Relaxed structures: CuIn5S4Se4

One point defect at a time was put into CuIn5S4Se4: S vacancy (next to 1 Cu and 2 In); O interstitial. The perfect cell has 28 atoms. Its lattice was held, and the atoms relaxed.

CuIn5S4Se4 (Cmm2), relaxed in PBE (VASP):
{"group": "Cmm2", "cell": {"a": 8.068, "b": 8.306, "c": 11.483}, "sites": [["Cu", "2a", 0, 0, 0.4919], ["In", "2b", 0, 0.5, 0.9966], ["In", "4c", 0.25, 0.25, 0.2663], ["In", "4c", 0.25, 0.25, 0.7415], ["S", "4e", 0, 0.2427, 0.881], ["S", "4e", 0, 0.2427, 0.3919], ["Se", "4d", 0.2246, 0, 0.1186], ["Se", "4d", 0.2418, 0.5, 0.6064]]}

A neutral S vacancy (next to 1 Cu and 2 In) in CuIn5S4Se4 (Cmm2), 28-atom cell, relaxed in PBE (VASP):
27
Lattice="8.0676 0 0 0 -8.3059 0 -4.0338 4.1529 -11.4833" pbc="T T T"
In 4.034 -0.052 -11.442
S 4.034 -2.17 -10.078
S 0 -2.072 -10.114
S 0 1.984 -10.085
S 4.034 2.09 -10.074
In -2.001 -2.106 -8.513
In 2.001 -2.106 -8.513
In -2.014 2.074 -8.49
In 2.014 2.074 -8.49
Se -1.972 -4.158 -6.924
Se 1.972 -4.158 -6.924
Se -2.129 -0.024 -6.93
Se 2.129 -0.024 -6.93
Cu 0 0.516 -6.034
Cu 4.034 -4.101 -5.547
S 4.034 -6.177 -4.475
S 0 -6.226 -4.421
S 4.034 -2.144 -4.417
In 1.717 -2.135 -3.207
In 6.351 -2.135 -3.207
In 2.047 -6.259 -2.989
In 6.021 -6.259 -2.989
Se 2.205 -4.133 -1.369
Se 5.863 -4.133 -1.369
Se 1.789 -0.037 -1.36
Se 6.278 -0.037 -1.36
In 4.034 -0.066 -0.016

A neutral O interstitial in CuIn5S4Se4 (Cmm2), 28-atom cell, relaxed in PBE (VASP):
29
Lattice="8.0676 0 0 0 -8.3059 0 -4.0338 4.1529 -11.4833" pbc="T T T"
In -4.03 0.03 -11.478
In 0.038 -4.091 -11.433
S 0.029 2.051 -10.15
S 4.064 2.167 -10.159
S 4.074 -2.107 -10.132
S 0.028 -1.97 -10.099
In -1.988 2.114 -8.551
In 2.06 2.101 -8.554
In 2.061 -2.06 -8.523
In -1.994 -2.048 -8.515
Se -1.914 -4.13 -6.982
Se 1.984 -4.149 -6.99
Se -2.112 0.046 -6.986
Se 2.082 0.026 -6.987
Cu 4.067 -4.112 -5.679
Cu -0.046 0.001 -5.69
S 0.354 -2.051 -4.806
S 4.137 -2.067 -4.58
S 0.014 -6.305 -4.525
S 4.06 -6.119 -4.521
O -0.688 -2.937 -3.896
In 6.079 -6.169 -3.081
In 2.033 -6.122 -3.094
In 2.153 -1.887 -3.138
In 5.79 -2.17 -2.803
Se 2.184 -4.02 -1.452
Se 6.288 0.005 -1.38
Se 1.866 0.107 -1.377
Se 5.731 -4.29 -1.188
